Relaxed structures: PbSnSeS

Biaxial strain was applied to PbSnSeS in the (100) plane. Positive strain is tensile. Indices refer to the conventional cell of the ordered crystal (Pmm2). On the tetragonal axes of the simpler crystal in which Se and S aren't told apart, (100) is of the type {100}. The atoms and the rest of the lattice relaxed, so that the only stress is the imposed one.

PbSnSeS (Pmm2), relaxed in AM05 (VASP):
{"group": "Pmm2", "cell": {"a": 4.187, "b": 5.969, "c": 8.467}, "sites": [["Pb", "1a", 0, 0, 0.5119], ["Pb", "1a", 0, 0, 0.9968], ["S", "1b", 0, 0.5, 0.4836], ["S", "1c", 0.5, 0, 0.7497], ["Se", "1b", 0, 0.5, 0.984], ["Se", "1c", 0.5, 0, 0.2515], ["Sn", "1d", 0.5, 0.5, 0.2696], ["Sn", "1d", 0.5, 0.5, 0.7529]]}

PbSnSeS (Pmm2), relaxed in BEEF-vdW (VASP):
{"group": "Pmm2", "cell": {"a": 4.281, "b": 6.128, "c": 8.776}, "sites": [["Pb", "1a", 0, 0, 0.5146], ["Pb", "1a", 0, 0, 0.9998], ["S", "1b", 0, 0.5, 0.4774], ["S", "1c", 0.5, 0, 0.7475], ["Se", "1b", 0, 0.5, 0.9772], ["Se", "1c", 0.5, 0, 0.25], ["Sn", "1d", 0.5, 0.5, 0.2754], ["Sn", "1d", 0.5, 0.5, 0.7579]]}

PbSnSeS (Pmm2), relaxed in r2SCAN+rVV10+SOC (our DFT code):
{"group": "Pmm2", "cell": {"a": 4.183, "b": 5.978, "c": 8.546}, "sites": [["Pb", "1a", 0, 0, 0.0001], ["Pb", "1a", 0, 0, 0.5145], ["S", "1b", 0, 0.5, 0.4777], ["S", "1c", 0.5, 0, 0.7505], ["Se", "1b", 0, 0.5, 0.9785], ["Se", "1c", 0.5, 0, 0.2525], ["Sn", "1d", 0.5, 0.5, 0.2713], ["Sn", "1d", 0.5, 0.5, 0.7549]]}

PbSnSeS (Pmm2), relaxed in LDA (CP2K):
{"group": "Pmm2", "cell": {"a": 4.123, "b": 5.874, "c": 8.29}, "sites": [["Pb", "1a", 0, 0, 0.5111], ["Pb", "1a", 0, 0, 0.9962], ["S", "1b", 0, 0.5, 0.4896], ["S", "1c", 0.5, 0, 0.7481], ["Se", "1b", 0, 0.5, 0.9899], ["Se", "1c", 0.5, 0, 0.2497], ["Sn", "1d", 0.5, 0.5, 0.2657], ["Sn", "1d", 0.5, 0.5, 0.7497]]}

PbSnSeS (Pmm2), +1% biaxial strain in the (100) plane, relaxed in r2SCAN (our DFT code):
{"group": "Pmm2", "cell": {"a": 4.183, "b": 6.081, "c": 8.735}, "sites": [["Pb", "1a", 0, 0, 0.0009], ["Pb", "1a", 0, 0, 0.5153], ["S", "1b", 0, 0.5, 0.4742], ["S", "1c", 0.5, 0, 0.7492], ["Se", "1b", 0, 0.5, 0.9744], ["Se", "1c", 0.5, 0, 0.2515], ["Sn", "1d", 0.5, 0.5, 0.2756], ["Sn", "1d", 0.5, 0.5, 0.7589]]}

PbSnSeS (Pmm2), +1% biaxial strain in the (100) plane, relaxed in PBEsol (our DFT code):
{"group": "Pmm2", "cell": {"a": 4.15, "b": 6.009, "c": 8.497}, "sites": [["Pb", "1a", 0, 0, 0.5113], ["Pb", "1a", 0, 0, 0.9959], ["S", "1b", 0, 0.5, 0.4853], ["S", "1c", 0.5, 0, 0.7492], ["Se", "1b", 0, 0.5, 0.9855], ["Se", "1c", 0.5, 0, 0.251], ["Sn", "1d", 0.5, 0.5, 0.2693], ["Sn", "1d", 0.5, 0.5, 0.7525]]}

PbSnSeS (Pmm2), +1% biaxial strain in the (100) plane, relaxed in AM05 (VASP):
{"group": "Pmm2", "cell": {"a": 4.162, "b": 6.029, "c": 8.548}, "sites": [["Pb", "1a", 0, 0, 0.5119], ["Pb", "1a", 0, 0, 0.9967], ["S", "1b", 0, 0.5, 0.4824], ["S", "1c", 0.5, 0, 0.749], ["Se", "1b", 0, 0.5, 0.9828], ["Se", "1c", 0.5, 0, 0.2509], ["Sn", "1d", 0.5, 0.5, 0.2715], ["Sn", "1d", 0.5, 0.5, 0.7548]]}

PbSnSeS (Pmm2), +1% biaxial strain in the (100) plane, relaxed in r2SCAN+rVV10+SOC (our DFT code):
{"group": "Pmm2", "cell": {"a": 4.155, "b": 6.038, "c": 8.634}, "sites": [["Pb", "1a", 0, 0, 0.0005], ["Pb", "1a", 0, 0, 0.5149], ["S", "1b", 0, 0.5, 0.4769], ["S", "1c", 0.5, 0, 0.7492], ["Se", "1b", 0, 0.5, 0.9775], ["Se", "1c", 0.5, 0, 0.2514], ["Sn", "1d", 0.5, 0.5, 0.273], ["Sn", "1d", 0.5, 0.5, 0.7566]]}

PbSnSeS (Pmm2), +2% biaxial strain in the (100) plane, relaxed in r2SCAN (our DFT code):
{"group": "Pmm2", "cell": {"a": 4.154, "b": 6.142, "c": 8.822}, "sites": [["Pb", "1a", 0, 0, 0.0014], ["Pb", "1a", 0, 0, 0.5156], ["S", "1b", 0, 0.5, 0.4733], ["S", "1c", 0.5, 0, 0.7488], ["Se", "1b", 0, 0.5, 0.9733], ["Se", "1c", 0.5, 0, 0.2513], ["Sn", "1d", 0.5, 0.5, 0.2765], ["Sn", "1d", 0.5, 0.5, 0.7598]]}

PbSnSeS (Pmm2), +2% biaxial strain in the (100) plane, relaxed in PBEsol (our DFT code):
{"group": "Pmm2", "cell": {"a": 4.123, "b": 6.068, "c": 8.581}, "sites": [["Pb", "1a", 0, 0, 0.5113], ["Pb", "1a", 0, 0, 0.9959], ["S", "1b", 0, 0.5, 0.484], ["S", "1c", 0.5, 0, 0.7488], ["Se", "1b", 0, 0.5, 0.9842], ["Se", "1c", 0.5, 0, 0.2507], ["Sn", "1d", 0.5, 0.5, 0.2709], ["Sn", "1d", 0.5, 0.5, 0.7541]]}

PbSnSeS (Pmm2), +2% biaxial strain in the (100) plane, relaxed in AM05 (VASP):
{"group": "Pmm2", "cell": {"a": 4.137, "b": 6.088, "c": 8.633}, "sites": [["Pb", "1a", 0, 0, 0.5119], ["Pb", "1a", 0, 0, 0.9968], ["S", "1b", 0, 0.5, 0.4812], ["S", "1c", 0.5, 0, 0.7484], ["Se", "1b", 0, 0.5, 0.9814], ["Se", "1c", 0.5, 0, 0.2505], ["Sn", "1d", 0.5, 0.5, 0.2733], ["Sn", "1d", 0.5, 0.5, 0.7565]]}

PbSnSeS (Pmm2), +2% biaxial strain in the (100) plane, relaxed in r2SCAN+rVV10+SOC (our DFT code):
{"group": "Pmm2", "cell": {"a": 4.129, "b": 6.098, "c": 8.719}, "sites": [["Pb", "1a", 0, 0, 0.0031], ["Pb", "1a", 0, 0, 0.5172], ["S", "1b", 0, 0.5, 0.4759], ["S", "1c", 0.5, 0, 0.7463], ["Se", "1b", 0, 0.5, 0.9763], ["Se", "1c", 0.5, 0, 0.249], ["Sn", "1d", 0.5, 0.5, 0.2744], ["Sn", "1d", 0.5, 0.5, 0.7579]]}

PbSnSeS (Pmm2), +3% biaxial strain in the (100) plane, relaxed in r2SCAN (our DFT code):
{"group": "Pmm2", "cell": {"a": 4.136, "b": 6.202, "c": 8.908}, "sites": [["Pb", "1a", 0, 0, 0.0076], ["Pb", "1a", 0, 0, 0.521], ["S", "1b", 0, 0.5, 0.4719], ["S", "1c", 0.5, 0, 0.7431], ["Se", "1b", 0, 0.5, 0.9716], ["Se", "1c", 0.5, 0, 0.2465], ["Sn", "1d", 0.5, 0.5, 0.2775], ["Sn", "1d", 0.5, 0.5, 0.7608]]}

PbSnSeS (Pmm2), +3% biaxial strain in the (100) plane, relaxed in PBEsol (our DFT code):
{"group": "Pmm2", "cell": {"a": 4.097, "b": 6.128, "c": 8.665}, "sites": [["Pb", "1a", 0, 0, 0.5115], ["Pb", "1a", 0, 0, 0.9961], ["S", "1b", 0, 0.5, 0.4826], ["S", "1c", 0.5, 0, 0.7483], ["Se", "1b", 0, 0.5, 0.9825], ["Se", "1c", 0.5, 0, 0.2503], ["Sn", "1d", 0.5, 0.5, 0.2728], ["Sn", "1d", 0.5, 0.5, 0.7559]]}

PbSnSeS (Pmm2), +3% biaxial strain in the (100) plane, relaxed in AM05 (VASP):
{"group": "Pmm2", "cell": {"a": 4.113, "b": 6.148, "c": 8.718}, "sites": [["Pb", "1a", 0, 0, 0.5122], ["Pb", "1a", 0, 0, 0.997], ["S", "1b", 0, 0.5, 0.4799], ["S", "1c", 0.5, 0, 0.7478], ["Se", "1b", 0, 0.5, 0.9801], ["Se", "1c", 0.5, 0, 0.25], ["Sn", "1d", 0.5, 0.5, 0.275], ["Sn", "1d", 0.5, 0.5, 0.758]]}

PbSnSeS (Pmm2), +3% biaxial strain in the (100) plane, relaxed in BEEF-vdW (VASP):
{"group": "Pmm2", "cell": {"a": 4.209, "b": 6.309, "c": 9.045}, "sites": [["Pb", "1a", 0, 0, 0.0083], ["Pb", "1a", 0, 0, 0.5222], ["S", "1b", 0, 0.5, 0.4739], ["S", "1c", 0.5, 0, 0.7391], ["Se", "1b", 0, 0.5, 0.9729], ["Se", "1c", 0.5, 0, 0.2431], ["Sn", "1d", 0.5, 0.5, 0.2792], ["Sn", "1d", 0.5, 0.5, 0.7612]]}

PbSnSeS (Pmm2), +3% biaxial strain in the (100) plane, relaxed in r2SCAN+rVV10+SOC (our DFT code):
{"group": "Pmm2", "cell": {"a": 4.103, "b": 6.158, "c": 8.805}, "sites": [["Pb", "1a", 0, 0, 0.0054], ["Pb", "1a", 0, 0, 0.5193], ["S", "1b", 0, 0.5, 0.4746], ["S", "1c", 0.5, 0, 0.7439], ["Se", "1b", 0, 0.5, 0.9749], ["Se", "1c", 0.5, 0, 0.247], ["Sn", "1d", 0.5, 0.5, 0.2757], ["Sn", "1d", 0.5, 0.5, 0.7592]]}

PbSnSeS (Pmm2), +3% biaxial strain in the (100) plane, relaxed in LDA (CP2K):
{"group": "Pmm2", "cell": {"a": 4.053, "b": 6.049, "c": 8.535}, "sites": [["Pb", "1a", 0, 0, 0.5134], ["Pb", "1a", 0, 0, 0.9988], ["S", "1b", 0, 0.5, 0.4839], ["S", "1c", 0.5, 0, 0.7453], ["Se", "1b", 0, 0.5, 0.984], ["Se", "1c", 0.5, 0, 0.2475], ["Sn", "1d", 0.5, 0.5, 0.2716], ["Sn", "1d", 0.5, 0.5, 0.7554]]}

PbSnSeS (Pmm2), +3% biaxial strain in the (100) plane, other dimensions held, relaxed in r2SCAN (our DFT code):
{"group": "Pmm2", "cell": {"a": 4.211, "b": 6.202, "c": 8.908}, "sites": [["Pb", "1a", 0, 0, 0.0097], ["Pb", "1a", 0, 0, 0.5228], ["S", "1b", 0, 0.5, 0.4708], ["S", "1c", 0.5, 0, 0.7416], ["Se", "1b", 0, 0.5, 0.97], ["Se", "1c", 0.5, 0, 0.2453], ["Sn", "1d", 0.5, 0.5, 0.2786], ["Sn", "1d", 0.5, 0.5, 0.7613]]}

PbSnSeS (Pmm2), +3% biaxial strain in the (100) plane, other dimensions held, relaxed in PBEsol (our DFT code):
{"group": "Pmm2", "cell": {"a": 4.177, "b": 6.128, "c": 8.665}, "sites": [["Pb", "1a", 0, 0, 0.5126], ["Pb", "1a", 0, 0, 0.9974], ["S", "1b", 0, 0.5, 0.4804], ["S", "1c", 0.5, 0, 0.7478], ["Se", "1b", 0, 0.5, 0.9803], ["Se", "1c", 0.5, 0, 0.25], ["Sn", "1d", 0.5, 0.5, 0.2744], ["Sn", "1d", 0.5, 0.5, 0.7571]]}

PbSnSeS (Pmm2), +3% biaxial strain in the (100) plane, other dimensions held, relaxed in AM05 (VASP):
{"group": "Pmm2", "cell": {"a": 4.186, "b": 6.148, "c": 8.718}, "sites": [["Pb", "1a", 0, 0, 0.0001], ["Pb", "1a", 0, 0, 0.5148], ["S", "1b", 0, 0.5, 0.478], ["S", "1c", 0.5, 0, 0.746], ["Se", "1b", 0, 0.5, 0.9779], ["Se", "1c", 0.5, 0, 0.2486], ["Sn", "1d", 0.5, 0.5, 0.276], ["Sn", "1d", 0.5, 0.5, 0.7587]]}

PbSnSeS (Pmm2), +3% biaxial strain in the (100) plane, other dimensions held, relaxed in r2SCAN+rVV10+SOC (our DFT code):
{"group": "Pmm2", "cell": {"a": 4.182, "b": 6.158, "c": 8.805}, "sites": [["Pb", "1a", 0, 0, 0.0081], ["Pb", "1a", 0, 0, 0.5216], ["S", "1b", 0, 0.5, 0.473], ["S", "1c", 0.5, 0, 0.7422], ["Se", "1b", 0, 0.5, 0.9729], ["Se", "1c", 0.5, 0, 0.2457], ["Sn", "1d", 0.5, 0.5, 0.2767], ["Sn", "1d", 0.5, 0.5, 0.7597]]}
